Trigonal Zn6P3I2Br from first principles

This crystal was derived from Zn2PI (P3m1; itself made from ZnTe by substitution) by replacing 33.3% of the I by Br in an ordered pattern.

How was it computed?
The geometry is from r2SCAN (VASP, 450 eV cutoff) under symmetry constraints. Single-point runs followed with the hybrid HSE06@PBE (GPAW). Values from PBEsol (VASP) follow a separate relaxation.

Computing times, on virtual CPUs of a shared server
Method | k-points | One run
r2SCAN (VASP) | 4×4×4 | not given
r2SCAN (GPAW) | 4×4×4 | 3.8 min on 8 CPUs
PBEsol (VASP) | 4×4×4 | not given
GLLB-SC (GPAW) | 4×4×4 | 2.7 min on 2 CPUs
HSE06@PBE (GPAW) | 2×2×2 | 2 min on 2 CPUs
One run is the wall time to compute the 12-atom cell from scratch, at fixed geometry with those k-points, plus any analysis of its bands, orbitals and charges, which differs between methods.

Spin-orbit coupling is left out of the properties listed below, though the crystal holds I. The formation energy's elemental references include the Br2 molecule, the I2 molecule and orthorhombic P.

Where are the atoms?
The crystal is trigonal (P31m). Its primitive cell in fractional coordinates:
a, b, c = 6.972, 6.972, 7.286 Å; α, β, γ = 90°, 90°, 60°
P 0.3333 0.9993 0.3865
P 0.666 0.334 0.3865
P 0.0007 0.6667 0.3865
Zn 0.3333 0.9918 0.0779
Zn 0.6584 0.3416 0.0779
Zn 0.0082 0.6667 0.0779
Zn 0.3333 0.6667 0.4079
Zn 0.6667 0 0.4031
Zn 0 0.3333 0.4031
Br 0.3333 0.6667 0.8966
I 0.6667 0 0.873
I 0 0.3333 0.873

What does the calculation predict?
Property | r2SCAN | HSE06@PBE | PBEsol
Band gap (eV) | 0.92 | 1.45 | 0.42
Formation energy (eV/atom) | −0.466 | n/a | −0.349
Volume per atom (Å³) | 25.56 | n/a | 24.63
Bulk modulus (GPa) | n/a | n/a | 31
Harmonic-mean electron mass (m_e) | 0.237 | n/a | 0.185
Shear modulus (GPa) | n/a | n/a | 15

In r2SCAN the gap is direct in this ordered cell; the valence edge is mainly P p, Zn p and Zn d.

What is known of its stability?
At 0 K, PBEsol finds no imaginary vibration at the zone centre.